Relaxed structures: Au2Ag

One point defect at a time was put into Au2Ag: Au vacancy (next to 4 Ag and 8 Au); Au vacancy (next to 6 Ag and 6 Au); Ag interstitial. The perfect cell has 24 atoms. Its lattice was held, and the atoms relaxed.

A neutral Au vacancy (next to 4 Ag and 8 Au) in Au2Ag (I41/amd), 24-atom cell, relaxed in r2SCAN:
23
Lattice="4.148 -4.148 0 -4.148 -4.148 0 2.074 -2.074 -12.1507" pbc="T T T"
Au 0 -6.217 -12.148
Au 4.148 -6.227 -12.148
Ag 2.074 -6.222 -10.087
Au 0 -4.148 -10.082
Au 4.148 -4.148 -10.128
Ag 2.074 -2.074 -10.084
Au 0 -6.221 -8.054
Au 4.148 -6.223 -8.054
Ag 2.135 -8.296 -8.049
Ag 2.013 -4.148 -8.049
Au 2.074 -6.222 -6.069
Au 4.148 -4.148 -6.09
Au 2.074 -2.074 -6.068
Au 0 -6.227 -4.094
Ag -2.009 -4.148 -4.1
Ag 2.009 -4.148 -4.1
Au 0 -2.069 -4.094
Au 2.074 -6.222 -2.071
Ag 0 -4.148 -2.05
Au 2.074 -2.074 -2.064
Ag 4.148 -4.148 -2.032
Au 0.005 -6.224 -0.004
Au -0.005 -2.072 -0.004

A neutral Au vacancy (next to 4 Ag and 8 Au) in Au2Ag (I41/amd), 24-atom cell, relaxed in PBEsol:
23
Lattice="4.0994 -4.0994 0 -4.0994 -4.0994 0 2.0497 -2.0497 -12.0254" pbc="T T T"
Au 4.1 -6.152 -12.022
Au 0 -6.146 -12.022
Ag 2.05 -6.149 -9.981
Au 0 -4.099 -9.985
Au 4.099 -4.099 -10.018
Ag 2.05 -2.05 -9.979
Ag 2.102 -8.199 -7.968
Au 4.099 -6.155 -7.971
Au 0 -6.143 -7.971
Ag 1.997 -4.1 -7.968
Au 2.05 -6.149 -6.007
Au 4.099 -4.099 -6.025
Au 2.05 -2.05 -6.006
Au 0 -6.15 -4.052
Ag -1.994 -4.099 -4.056
Ag 1.994 -4.099 -4.056
Au 0 -2.049 -4.052
Au 2.05 -6.149 -2.047
Ag 0 -4.099 -2.03
Ag 4.099 -4.099 -2.017
Au 2.05 -2.05 -2.042
Au 0.003 -6.151 -0.005
Au -0.003 -2.048 -0.005

A neutral Au vacancy (next to 6 Ag and 6 Au) in Au2Ag (I41/amd), 24-atom cell, relaxed in r2SCAN:
23
Lattice="4.148 -4.148 0 -4.148 -4.148 0 2.074 -2.074 -12.1507" pbc="T T T"
Au 4.148 -4.148 -10.154
Ag 2.074 -2.074 -10.156
Ag 2.074 -6.222 -10.149
Au 0 -4.148 -10.105
Ag 2.07 -8.306 -8.103
Au -0.008 -6.23 -8.108
Au 4.156 -6.214 -8.108
Ag 2.078 -4.138 -8.103
Au 2.074 -6.222 -6.104
Au 0 -4.148 -6.053
Au 4.148 -4.148 -6.044
Au 2.074 -2.074 -6.02
Au 0.016 -6.223 -4.008
Ag -2.073 -4.197 -3.999
Ag 2.073 -4.099 -3.999
Au -0.016 -2.073 -4.008
Au 2.074 -6.222 -2.019
Ag 0 -4.148 -2.031
Ag 4.148 -4.148 -2.029
Au -0.028 -6.222 -0.06
Au 0.028 -2.074 -0.06
Au -2.073 -4.182 -0.029
Au 2.073 -4.114 -0.029

A neutral Au vacancy (next to 6 Ag and 6 Au) in Au2Ag (I41/amd), 24-atom cell, relaxed in PBEsol:
23
Lattice="4.0994 -4.0994 0 -4.0994 -4.0994 0 2.0497 -2.0497 -12.0254" pbc="T T T"
Ag 2.05 -6.149 -10.044
Au 0 -4.099 -10.012
Au 4.099 -4.099 -10.044
Ag 2.05 -2.05 -10.048
Ag 2.047 -8.204 -8.021
Au -0.006 -6.154 -8.023
Au 4.105 -6.144 -8.023
Ag 2.052 -4.094 -8.021
Au 2.05 -6.149 -6.026
Au 0 -4.099 -5.99
Au 4.099 -4.099 -5.985
Au 2.05 -2.05 -5.968
Au 0.01 -6.15 -3.969
Ag -2.05 -4.145 -3.956
Ag 2.05 -4.053 -3.956
Au -0.01 -2.049 -3.969
Au 2.05 -6.149 -2.001
Ag 0 -4.099 -2.01
Ag 4.099 -4.099 -2.008
Au -0.029 -6.149 -0.057
Au 0.029 -2.05 -0.057
Au -2.049 -4.128 -0.03
Au 2.049 -4.07 -0.03

A neutral Ag interstitial in Au2Ag (I41/amd), 24-atom cell, relaxed in r2SCAN:
25
Lattice="4.148 -4.148 0 -4.148 -4.148 0 2.074 -2.074 -12.1507" pbc="T T T"
Au 4.123 -6.284 -12.041
Au 0.289 -8.237 -10.455
Ag -1.841 -6.142 -10.362
Ag 2.206 -6.297 -10.188
Au 0.178 -4.19 -10.142
Ag 2.576 -4.121 -8.632
Au 4.472 -6.045 -8.415
Au 0.271 -6.389 -8.287
Ag 2.327 -8.313 -8.195
Ag 0.681 -4.122 -7.047
Au 2.443 -6.053 -6.408
Au -1.787 -6.363 -6.327
Au 0.386 -8.262 -6.067
Au -0.902 -4.148 -5.181
Ag 1.917 -4.18 -4.307
Au -0.138 -6.4 -3.963
Au -0.057 -1.924 -4.038
Ag -2.516 -4.173 -3.339
Ag -0.009 -4.13 -2.197
Au 2.048 -6.053 -2.094
Au 2 -2.252 -1.962
Ag 3.896 -4.18 -1.735
Au 0.125 -6.143 -0.172
Au -1.984 -4.102 -0.211
Au 0.036 -2.157 0

A neutral Ag interstitial in Au2Ag (I41/amd), 24-atom cell, relaxed in PBEsol:
25
Lattice="4.0994 -4.0994 0 -4.0994 -4.0994 0 2.0497 -2.0497 -12.0254" pbc="T T T"
Au 4.082 -6.207 -11.92
Au 0.278 -8.139 -10.343
Ag -1.827 -6.073 -10.249
Ag 2.178 -6.22 -10.089
Au 0.169 -4.142 -10.044
Ag 2.531 -4.074 -8.542
Au 4.408 -5.972 -8.323
Au 0.258 -6.316 -8.204
Ag 2.295 -8.214 -8.114
Ag 0.658 -4.076 -6.977
Au -1.775 -6.293 -6.258
Au 2.401 -5.98 -6.332
Au 0.383 -8.17 -6.013
Au -0.891 -4.1 -5.127
Ag 1.898 -4.129 -4.256
Au -0.042 -1.899 -4
Au -0.12 -6.326 -3.929
Ag -2.469 -4.123 -3.3
Ag -0.004 -4.083 -2.168
Au 2.035 -5.981 -2.068
Au 1.986 -2.228 -1.946
Ag 3.86 -4.128 -1.726
Au 0.125 -6.074 -0.165
Au -1.962 -4.056 -0.206
Au 0.039 -2.127 -0.004
